Computed properties of Pd12NiSn3 (P4/mmm)

The starting structure is a calculated one from the Alexandria database (agm005888389).

How was it computed?
VASP relaxed the cell in PBEsol, with PBE PAW potentials (Ni, Pd, Sn_d), a 500 eV cutoff, Gaussian smearing of 0.1 eV. A copy was also relaxed with the machine-learned potential MACE-MPA-0.

Computing times, on virtual CPUs of a shared AMD EPYC server
Method | k-points | One run
PBEsol (VASP) | 7×7×2 | 2.9 min on 8 CPUs
r2SCAN (VASP) | 7×7×2 | 7.6 min on 8 CPUs
MACE-MPA-0 | n/a | under 1 s on 1 CPU
One run is the wall time to compute the 16-atom cell from scratch, at fixed geometry with those k-points, plus any analysis of its bands, orbitals and charges, which differs between methods.

The properties listed below are for a state with no moment on Ni. The density of states is a broadened average over interpolated bands, and can be 20% or more from the value at the Fermi level itself. A review of the runs doubts the density of states, as the average over energy may be far from the value at the Fermi level itself, and can even change the other way.

Where are the atoms?
The crystal is tetragonal, P4/mmm (No. 123), with a = 3.960 Å, c = 15.478 Å. Its sites are Ni 1a (0, 0, 0); Pd 1c (1/2, 1/2, 0), 1d (1/2, 1/2, 1/2), 2h (1/2, 1/2, 0.2432), 4i (0, 1/2, 0.1162), 4i (0, 1/2, 0.3710); Sn 1b (0, 0, 1/2), 2g (0, 0, 0.2420).

What is known of its stability?
At 0 K, MACE-MPA-0 finds no imaginary vibration in a supercell of 64 atoms.

What does the calculation predict?
Property | Method and value
Formation energy (eV/atom) | PBEsol gives −0.375, MACE-MPA-0 gives −0.366
Volume per atom (Å³) | PBEsol gives 15.17, MACE-MPA-0 gives 16.09
Bulk modulus (GPa) | MACE-MPA-0 gives 146
Density of states within 0.4 eV of E_F (states/eV per atom) | PBEsol gives 0.86

It has no band gap in PBEsol, and the states at the Fermi level are mainly Pd d and Ni d.